Relaxed structures: Ag5Cl4Br

In Ag5Cl4Br, every Ag atom was replaced by Li, Na, Cu or Au. Each began in the structure of Ag5Cl4Br, and the atoms and the lattice relaxed within its symmetry.

Na5Cl4Br (I4/mmm), held on the lattice of Ag5Cl4Br, relaxed in PBEsol:
{"group": "I4/mmm", "cell": {"a": 3.9, "c": 27.327}, "sites": [["Br", "2b", 0, 0, 0.5], ["Cl", "4e", 0, 0, 0.1013], ["Cl", "4e", 0, 0, 0.2989], ["Na", "2a", 0, 0, 0], ["Na", "4e", 0, 0, 0.2002], ["Na", "4e", 0, 0, 0.3968]]}
